Relaxed structures: HgZn3Se2Te2

In HgZn3Se2Te2, every Hg atom was replaced by Mg, Cd or Pb. Each began in the structure of HgZn3Se2Te2, and the atoms and the lattice relaxed within its symmetry.

HgZn3Se2Te2 (Pm), relaxed in PBEsol (VASP):
{"group": "Pm", "cell": {"a": 5.936, "b": 4.208, "c": 8.483, "beta": 90.18}, "sites": [["Hg", "1b", 0.9792, 0.5, 0.261], ["Se", "1a", 0.2425, 0, 0.7414], ["Se", "1b", 0.7388, 0.5, 0.5236], ["Te", "1a", 0.285, 0, 0.2561], ["Te", "1b", 0.7411, 0.5, 0.9794], ["Zn", "1a", 0.4815, 0, 0.9788], ["Zn", "1a", 0.5155, 0, 0.5217], ["Zn", "1b", 0.0165, 0.5, 0.7379]]}

MgZn3Se2Te2 (Pm), relaxed in PBEsol (VASP):
{"group": "Pm", "cell": {"a": 5.904, "b": 4.183, "c": 8.471, "beta": 90.17}, "sites": [["Mg", "1b", 0.9778, 0.5, 0.268], ["Se", "1a", 0.2448, 0, 0.7401], ["Se", "1b", 0.7416, 0.5, 0.5199], ["Te", "1a", 0.2758, 0, 0.2541], ["Te", "1b", 0.747, 0.5, 0.9836], ["Zn", "1a", 0.4837, 0, 0.978], ["Zn", "1a", 0.5136, 0, 0.5177], ["Zn", "1b", 0.0157, 0.5, 0.7385]]}

CdZn3Se2Te2 (Pm), relaxed in r2SCAN (VASP):
{"group": "Pm", "cell": {"a": 5.964, "b": 4.226, "c": 8.552, "beta": 90.24}, "sites": [["Cd", "1b", 0.9785, 0.5, 0.2648], ["Se", "1a", 0.2431, 0, 0.7404], ["Se", "1b", 0.7391, 0.5, 0.5237], ["Te", "1a", 0.2834, 0, 0.2546], ["Te", "1b", 0.7432, 0.5, 0.9808], ["Zn", "1a", 0.483, 0, 0.9768], ["Zn", "1a", 0.5142, 0, 0.5199], ["Zn", "1b", 0.0154, 0.5, 0.739]]}

CdZn3Se2Te2 (Pm), relaxed in PBEsol (VASP):
{"group": "Pm", "cell": {"a": 5.924, "b": 4.199, "c": 8.488, "beta": 90.21}, "sites": [["Cd", "1b", 0.9789, 0.5, 0.2638], ["Se", "1a", 0.243, 0, 0.7408], ["Se", "1b", 0.7393, 0.5, 0.5228], ["Te", "1a", 0.2829, 0, 0.2551], ["Te", "1b", 0.7431, 0.5, 0.9807], ["Zn", "1a", 0.4824, 0, 0.978], ["Zn", "1a", 0.5144, 0, 0.5204], ["Zn", "1b", 0.0159, 0.5, 0.7384]]}

PbZn3Se2Te2 (Pm), relaxed in r2SCAN (VASP):
{"group": "Pm", "cell": {"a": 5.999, "b": 4.207, "c": 9.19, "beta": 95.31}, "sites": [["Pb", "1b", 0.9929, 0.5, 0.2749], ["Se", "1a", 0.2246, 0, 0.7362], ["Se", "1b", 0.6982, 0.5, 0.5453], ["Te", "1a", 0.3427, 0, 0.2333], ["Te", "1b", 0.7576, 0.5, 0.9683], ["Zn", "1a", 0.4937, 0, 0.5414], ["Zn", "1a", 0.4941, 0, 0.9588], ["Zn", "1b", 0.9964, 0.5, 0.7419]]}

PbZn3Se2Te2 (Pm), relaxed in PBEsol (VASP):
{"group": "Pm", "cell": {"a": 6.036, "b": 4.18, "c": 8.953, "beta": 95.88}, "sites": [["Pb", "1b", 0.9989, 0.5, 0.2829], ["Se", "1a", 0.2234, 0, 0.734], ["Se", "1b", 0.694, 0.5, 0.5439], ["Te", "1a", 0.3397, 0, 0.2309], ["Te", "1b", 0.7598, 0.5, 0.9717], ["Zn", "1a", 0.4881, 0, 0.5364], ["Zn", "1a", 0.4981, 0, 0.9579], ["Zn", "1b", 0.9981, 0.5, 0.7422]]}

PbZn3Se2Te2 (Pm), held on the lattice of HgZn3Se2Te2, relaxed in r2SCAN (VASP):
{"group": "Pm", "cell": {"a": 5.976, "b": 4.231, "c": 8.546, "beta": 90.22}, "sites": [["Pb", "1b", 0.9859, 0.5, 0.2843], ["Se", "1a", 0.2243, 0, 0.7337], ["Se", "1b", 0.6961, 0.5, 0.5588], ["Te", "1a", 0.3365, 0, 0.2374], ["Te", "1b", 0.7464, 0.5, 0.9741], ["Zn", "1a", 0.4964, 0, 0.9482], ["Zn", "1a", 0.5025, 0, 0.5239], ["Zn", "1b", 0.0118, 0.5, 0.7397]]}

PbZn3Se2Te2 (Pm), held on the lattice of HgZn3Se2Te2, relaxed in PBEsol (VASP):
{"group": "Pm", "cell": {"a": 5.936, "b": 4.208, "c": 8.483, "beta": 90.18}, "sites": [["Pb", "1b", 0.9838, 0.5, 0.2929], ["Se", "1a", 0.2267, 0, 0.7299], ["Se", "1b", 0.6884, 0.5, 0.5677], ["Te", "1a", 0.331, 0, 0.2307], ["Te", "1b", 0.7513, 0.5, 0.9792], ["Zn", "1a", 0.5013, 0, 0.9433], ["Zn", "1a", 0.5016, 0, 0.5143], ["Zn", "1b", 0.0159, 0.5, 0.742]]}
